Relaxed structures: Ti3RhPt2

In Ti3RhPt2, a fraction x of the Rh atoms was replaced by Cu. Every composition used one cell of 12 atoms with 2 of these sites, and the atoms and the lattice relaxed.

Ti3RhPt2 (P4/mmm), relaxed in r2SCAN (our DFT code):
{"group": "P4/mmm", "cell": {"a": 2.841, "c": 11.225}, "sites": [["Pt", "2h", 0.5, 0.5, 0.1711], ["Rh", "1d", 0.5, 0.5, 0.5], ["Ti", "1a", 0, 0, 0], ["Ti", "2g", 0, 0, 0.3421]]}

Ti3RhPt2 (P4/mmm), relaxed in vdW-DF3-opt1 (Quantum ESPRESSO):
{"group": "P4/mmm", "cell": {"a": 2.828, "c": 11.186}, "sites": [["Pt", "2h", 0.5, 0.5, 0.1707], ["Rh", "1d", 0.5, 0.5, 0.5], ["Ti", "1a", 0, 0, 0], ["Ti", "2g", 0, 0, 0.3421]]}

Ti3RhPt2 (P4/mmm), relaxed in r2SCAN+SOC (our DFT code):
{"group": "P4/mmm", "cell": {"a": 2.84, "c": 11.221}, "sites": [["Pt", "2h", 0.5, 0.5, 0.1711], ["Rh", "1d", 0.5, 0.5, 0.5], ["Ti", "1a", 0, 0, 0], ["Ti", "2g", 0, 0, 0.3419]]}

Ti3RhPt2 (P4/mmm), relaxed in HSE06 (our DFT code):
{"group": "P4/mmm", "cell": {"a": 2.828, "c": 11.237}, "sites": [["Pt", "2h", 0.5, 0.5, 0.1717], ["Rh", "1d", 0.5, 0.5, 0.5], ["Ti", "1a", 0, 0, 0], ["Ti", "2g", 0, 0, 0.3423]]}

Ti6CuRhPt4 (I4/mmm), relaxed in PBEsol (our DFT code):
{"group": "I4/mmm", "cell": {"a": 3.933, "c": 22.738}, "sites": [["Cu", "2b", 0, 0, 0.5], ["Pt", "4e", 0, 0, 0.1656], ["Pt", "4e", 0, 0, 0.3353], ["Rh", "2a", 0, 0, 0], ["Ti", "4d", 0, 0.5, 0.25], ["Ti", "8g", 0, 0.5, 0.0801]]}

Ti6CuRhPt4 (I4/mmm), relaxed in vdW-DF3-opt1 (Quantum ESPRESSO):
{"group": "I4/mmm", "cell": {"a": 3.947, "c": 22.715}, "sites": [["Cu", "2b", 0, 0, 0.5], ["Pt", "4e", 0, 0, 0.1656], ["Pt", "4e", 0, 0, 0.3354], ["Rh", "2a", 0, 0, 0], ["Ti", "4d", 0, 0.5, 0.25], ["Ti", "8g", 0, 0.5, 0.0799]]}

Ti6CuRhPt4 (I4/mmm), relaxed in r2SCAN+SOC (our DFT code):
{"group": "I4/mmm", "cell": {"a": 3.967, "c": 22.778}, "sites": [["Cu", "2b", 0, 0, 0.5], ["Pt", "4e", 0, 0, 0.1659], ["Pt", "4e", 0, 0, 0.336], ["Rh", "2a", 0, 0, 0], ["Ti", "4d", 0, 0.5, 0.25], ["Ti", "8g", 0, 0.5, 0.0801]]}

Ti6CuRhPt4 (I4/mmm), relaxed in HSE06 (our DFT code):
{"group": "I4/mmm", "cell": {"a": 3.972, "c": 22.682}, "sites": [["Cu", "2b", 0, 0, 0.5], ["Pt", "4e", 0, 0, 0.1681], ["Pt", "4e", 0, 0, 0.339], ["Rh", "2a", 0, 0, 0], ["Ti", "4d", 0, 0.5, 0.25], ["Ti", "8g", 0, 0.5, 0.08]]}

Ti3CuPt2 (P4/mmm), relaxed in r2SCAN (our DFT code):
{"group": "P4/mmm", "cell": {"a": 2.812, "c": 11.308}, "sites": [["Cu", "1d", 0.5, 0.5, 0.5], ["Pt", "2h", 0.5, 0.5, 0.1712], ["Ti", "1a", 0, 0, 0], ["Ti", "2g", 0, 0, 0.3412]]}

Ti3CuPt2 (P4/mmm), relaxed in PBEsol (our DFT code):
{"group": "P4/mmm", "cell": {"a": 2.783, "c": 11.308}, "sites": [["Cu", "1d", 0.5, 0.5, 0.5], ["Pt", "2h", 0.5, 0.5, 0.1708], ["Ti", "1a", 0, 0, 0], ["Ti", "2g", 0, 0, 0.3405]]}

Ti3CuPt2 (P4/mmm), relaxed in vdW-DF3-opt1 (Quantum ESPRESSO):
{"group": "P4/mmm", "cell": {"a": 2.793, "c": 11.286}, "sites": [["Cu", "1d", 0.5, 0.5, 0.5], ["Pt", "2h", 0.5, 0.5, 0.171], ["Ti", "1a", 0, 0, 0], ["Ti", "2g", 0, 0, 0.3413]]}

Ti3CuPt2 (P4/mmm), relaxed in r2SCAN+SOC (our DFT code):
{"group": "P4/mmm", "cell": {"a": 2.807, "c": 11.323}, "sites": [["Cu", "1d", 0.5, 0.5, 0.5], ["Pt", "2h", 0.5, 0.5, 0.1712], ["Ti", "1a", 0, 0, 0], ["Ti", "2g", 0, 0, 0.3409]]}

Ti3CuPt2 (P4/mmm), relaxed in HSE06 (our DFT code):
{"group": "P4/mmm", "cell": {"a": 2.809, "c": 11.308}, "sites": [["Cu", "1d", 0.5, 0.5, 0.5], ["Pt", "2h", 0.5, 0.5, 0.1718], ["Ti", "1a", 0, 0, 0], ["Ti", "2g", 0, 0, 0.3398]]}
